Relaxed structures: TaC

In TaC, one Ta atom in 16 was replaced by Al or Rh. All runs used one cell of 32 atoms, in which the atoms and the lattice relaxed.

TaC (Fm-3m), relaxed in vdW-DF2 (VASP):
{"group": "Fm-3m", "cell": {"a": 4.557}, "sites": [["C", "4b", 0, 0, 0.5], ["Ta", "4a", 0, 0, 0]]}

Al substituting for Ta in TaC (Fm-3m), 1 in 16, relaxed in r2SCAN (our DFT code):
{"group": "Im-3m", "cell": {"a": 8.901}, "sites": [["Al", "2a", 0, 0, 0], ["C", "8c", 0.25, 0.25, 0.25], ["C", "12d", 0, 0.25, 0.5], ["C", "12e", 0, 0, 0.2445], ["Ta", "6b", 0, 0, 0.5], ["Ta", "24h", 0, 0.2499, 0.2499]]}

Al substituting for Ta in TaC (Fm-3m), 1 in 16, relaxed in PBEsol (GPAW):
{"group": "Im-3m", "cell": {"a": 8.866}, "sites": [["Al", "2a", 0, 0, 0], ["C", "8c", 0.25, 0.25, 0.25], ["C", "12d", 0, 0.25, 0.5], ["C", "12e", 0, 0, 0.2447], ["Ta", "6b", 0, 0, 0.5], ["Ta", "24h", 0, 0.2499, 0.2499]]}

Al substituting for Ta in TaC (Fm-3m), 1 in 16, relaxed in vdW-DF2 (VASP):
{"group": "Im-3m", "cell": {"a": 9.089}, "sites": [["Al", "2a", 0, 0, 0], ["C", "8c", 0.25, 0.25, 0.25], ["C", "12d", 0, 0.25, 0.5], ["C", "12e", 0, 0, 0.2435], ["Ta", "6b", 0, 0, 0.5], ["Ta", "24h", 0, 0.2499, 0.2499]]}

Al substituting for Ta in TaC (Fm-3m), 1 in 16, relaxed in r2SCAN+SOC (our DFT code):
{"group": "Im-3m", "cell": {"a": 8.897}, "sites": [["Al", "2a", 0, 0, 0], ["C", "8c", 0.25, 0.25, 0.25], ["C", "12d", 0, 0.25, 0.5], ["C", "12e", 0, 0, 0.2445], ["Ta", "6b", 0, 0, 0.5], ["Ta", "24h", 0, 0.2499, 0.2499]]}

Rh substituting for Ta in TaC (Fm-3m), 1 in 16, relaxed in r2SCAN (our DFT code):
{"group": "Im-3m", "cell": {"a": 8.918}, "sites": [["C", "8c", 0.25, 0.25, 0.25], ["C", "12d", 0, 0.25, 0.5], ["C", "12e", 0, 0, 0.2507], ["Rh", "2a", 0, 0, 0], ["Ta", "6b", 0, 0, 0.5], ["Ta", "24h", 0, 0.2521, 0.2521]]}

Rh substituting for Ta in TaC (Fm-3m), 1 in 16, relaxed in PBEsol (GPAW):
{"group": "Im-3m", "cell": {"a": 8.879}, "sites": [["C", "8c", 0.25, 0.25, 0.25], ["C", "12d", 0, 0.25, 0.5], ["C", "12e", 0, 0, 0.2499], ["Rh", "2a", 0, 0, 0], ["Ta", "6b", 0, 0, 0.5], ["Ta", "24h", 0, 0.2519, 0.2519]]}

Rh substituting for Ta in TaC (Fm-3m), 1 in 16, relaxed in vdW-DF2 (VASP):
{"group": "Im-3m", "cell": {"a": 9.114}, "sites": [["C", "8c", 0.25, 0.25, 0.25], ["C", "12d", 0, 0.25, 0.5], ["C", "12e", 0, 0, 0.2522], ["Rh", "2a", 0, 0, 0], ["Ta", "6b", 0, 0, 0.5], ["Ta", "24h", 0, 0.2521, 0.2521]]}

Rh substituting for Ta in TaC (Fm-3m), 1 in 16, relaxed in r2SCAN+SOC (our DFT code):
{"group": "Im-3m", "cell": {"a": 8.914}, "sites": [["C", "8c", 0.25, 0.25, 0.25], ["C", "12d", 0, 0.25, 0.5], ["C", "12e", 0, 0, 0.2506], ["Rh", "2a", 0, 0, 0], ["Ta", "6b", 0, 0, 0.5], ["Ta", "24h", 0, 0.2522, 0.2522]]}
